Relaxed structures: P

In pure P, one P atom in 24 was replaced by Cl or Bi. All runs used one cell of 24 atoms, in which the atoms and the lattice relaxed.

Cl substituting for P in P (Cmce), 1 in 24, relaxed in r2SCAN+D3(BJ) (VASP):
24
Lattice="-4.9614 -5.2887 4.256 4.9614 5.4749 4.5502 -4.9614 5.2887 -4.256" pbc="T T T"
P -3.308 3.881 -2.618
Cl -3.308 6.783 -1.268
P -6.634 1.025 -0.379
P -3.308 1.064 -0.374
P -1.34 6.542 -0.047
P -4.972 4.404 0.504
P -1.643 4.404 0.504
P 0.003 9.636 0.57
P -5.008 -1.081 1.804
P -1.607 -1.081 1.804
P -3.308 4.393 1.956
P 0.005 4.365 1.982
P -4.988 1.049 2.498
P -1.628 1.049 2.498
P -3.308 6.5 2.696
P 0 6.497 2.718
P -4.942 -4.264 3.877
P -3.308 1.146 3.916
P -0.313 1.253 4.209
P -3.308 -0.941 4.773
P -1.657 4.348 4.826
P 1.654 4.441 4.943
P -1.658 -0.923 6.238
P -1.654 1.208 6.974

Cl substituting for P in P (Cmce), 1 in 24, relaxed in rev-vdW-DF2 (VASP) (doubtful: it relaxed to a cell whose proportions differ from the given one's by over 8%):
24
Lattice="-5.069 -5.2643 4.0097 5.069 5.4059 4.2325 -5.069 5.2643 -4.0097" pbc="T T T"
P -3.379 3.824 -2.384
Cl -3.379 6.727 -1.449
P -3.379 1.176 -0.365
P -6.773 1.122 -0.329
P -1.422 6.574 0.055
P -5.072 4.352 0.383
P -1.687 4.352 0.383
P 0.016 9.582 0.458
P -5.096 -1.135 1.747
P -1.663 -1.135 1.747
P -3.379 4.242 1.873
P -0.01 4.189 1.908
P -5.073 1.061 2.357
P -1.685 1.061 2.357
P -3.379 6.43 2.417
P -0.023 6.411 2.381
P -5.055 -4.142 3.681
P -3.379 1.126 3.8
P -0.268 1.31 4.065
P -3.379 -1.062 4.431
P -1.705 4.317 4.468
P 1.69 4.415 4.498
P -1.68 -1.076 5.918
P -1.667 1.147 6.39

Bi substituting for P in P (Cmce), 1 in 24, relaxed in r2SCAN+D3(BJ) (VASP):
24
Lattice="-4.9969 -5.5253 4.6636 4.9969 5.2539 4.3369 -4.9969 5.5253 -4.6636" pbc="T T T"
P -3.331 4.38 -2.946
Bi -3.331 6.969 -2.154
P -6.65 0.989 -0.39
P -1.491 6.49 -0.367
P -3.331 1.049 -0.334
P -0.022 9.641 -0.03
P -5.009 4.353 0.209
P -1.653 4.353 0.209
P -3.331 4.27 1.654
P 0.009 4.29 1.677
P -5.027 -1.142 1.825
P -1.635 -1.142 1.825
P -3.331 6.335 2.502
P 0.028 6.37 2.518
P -4.99 0.928 2.705
P -1.672 0.928 2.705
P -3.331 0.865 4.095
P -5.009 -4.536 4.273
P -0.174 0.964 4.296
P -1.644 4.116 4.633
P 1.666 4.194 4.746
P -3.331 -1.226 4.871
P -1.675 -1.236 6.34
P -1.694 0.844 7.182

Bi substituting for P in P (Cmce), 1 in 24, relaxed in rev-vdW-DF2 (VASP):
24
Lattice="-5.0601 -5.4421 4.5366 5.0601 5.2315 4.2859 -5.0601 5.4421 -4.5366" pbc="T T T"
P -3.373 4.257 -2.835
Bi -3.373 6.895 -2.091
P -6.735 1.015 -0.369
P -3.373 1.084 -0.292
P -1.507 6.445 -0.282
P -0.026 9.512 0.001
P -5.078 4.263 0.222
P -1.669 4.263 0.222
P -3.373 4.197 1.701
P 0.018 4.233 1.719
P -5.093 -1.153 1.825
P -1.654 -1.153 1.825
P -3.373 6.331 2.436
P 0.035 6.381 2.464
P -5.06 0.982 2.616
P -1.687 0.982 2.616
P -3.373 0.926 4.032
P -5.072 -4.427 4.167
P -0.18 1.003 4.254
P -1.661 4.069 4.538
P -3.373 -1.215 4.743
P 1.687 4.156 4.663
P -1.704 -1.209 6.255
P -1.721 0.939 7.001
